Relaxed structures: Ba2TiMnSb4

Films of Ba2TiMnSb4 with (100) faces were cut to different thicknesses. Each has the bulk's composition, and bare surfaces. The in-plane lattice was held at the bulk's, and all atoms relaxed.

The (100) surface of Ba2TiMnSb4 (I-4m2), 4.4 Å film, spin-polarized, relaxed in PBE:
16
Lattice="4.4489 0 0 0 24.8895 0 0 0 15.2245" pbc="T T F"
Sb 2.224 5.327 4.764
Sb 0 24.697 4.8
Ti 0 6.546 5.691
Ba 0 2.941 6.146
Sb 2.224 0.084 6.731
Sb 2.224 19.389 6.796
Ba 0 22.081 6.963
Mn 2.224 6.049 7.373
Mn 0 18.494 7.852
Ba 2.224 9.636 8.261
Sb 0 6.944 8.429
Sb 0 12.528 8.494
Ba 2.224 15.386 9.078
Ti 2.224 18.99 9.533
Sb 2.224 12.253 10.424
Sb 0 17.772 10.461

The (100) surface of Ba2TiMnSb4 (I-4m2), 8.9 Å film, spin-polarized, relaxed in PBE (doubtful):
32
Lattice="4.4489 0 0 0 24.8895 0 0 0 19.6735" pbc="T T F"
Sb 0 24.769 5.622
Sb 2.224 18.873 6.055
Sb 2.224 6.117 6.611
Ba 2.224 9.707 7.164
Ba 2.224 15.287 7.16
Sb 0 12.516 7.391
Mn 0 18.182 7.378
Ba 0 21.7 7.38
Sb 2.224 24.624 7.536
Ba 0 2.622 7.706
Ti 0 6.219 8.12
Ti 2.224 18.587 8.845
Sb 2.224 12.463 9.35
Mn 2.224 6.959 9.476
Sb 0 8.616 9.558
Sb 0 16.765 9.665
Sb 2.224 4.321 10.008
Sb 2.224 21.061 10.115
Mn 0 19.403 10.197
Sb 0 0.018 10.324
Ti 0 6.143 10.829
Ti 2.224 18.664 11.554
Ba 2.224 15.067 11.968
Sb 0 12.179 12.138
Sb 2.224 0.071 12.282
Mn 2.224 5.737 12.296
Ba 2.224 9.256 12.293
Ba 0 2.842 12.514
Ba 0 22.151 12.509
Sb 0 18.562 13.062
Sb 0 6.428 13.619
Sb 2.224 12.324 14.051

The (100) surface of Ba2TiMnSb4 (I-4m2), 11.1 Å film, spin-polarized, relaxed in PBE (doubtful):
40
Lattice="4.4489 0 0 0 24.8895 0 0 0 21.898" pbc="T T F"
Sb 0 12.438 6.349
Ba 2.224 9.652 6.445
Sb 2.224 4.961 6.455
Ba 2.224 15.187 6.536
Sb 2.224 19.915 6.487
Sb 0 24.844 6.774
Ti 0 6.322 6.864
Mn 0 18.659 7.075
Sb 2.224 12.401 8.534
Ba 0 3.029 8.601
Ba 0 21.879 8.576
Sb 2.224 0.24 8.702
Mn 2.224 6.447 8.848
Sb 0 8.133 8.833
Sb 0 16.701 8.861
Ti 2.224 18.449 8.871
Sb 2.224 4.671 10.949
Ti 0 6.309 10.949
Ba 2.224 9.804 10.949
Sb 0 12.395 10.949
Ba 2.224 14.987 10.949
Mn 0 18.574 10.949
Sb 2.224 20.264 10.949
Sb 0 24.715 10.949
Mn 2.224 6.447 13.05
Sb 0 16.701 13.037
Ti 2.224 18.449 13.027
Sb 0 8.133 13.065
Sb 2.224 0.24 13.196
Ba 0 3.029 13.297
Ba 0 21.879 13.322
Sb 2.224 12.401 13.364
Mn 0 18.659 14.823
Ti 0 6.322 15.034
Sb 0 24.844 15.124
Sb 2.224 4.961 15.443
Ba 2.224 15.187 15.362
Sb 2.224 19.915 15.411
Ba 2.224 9.652 15.453
Sb 0 12.438 15.549
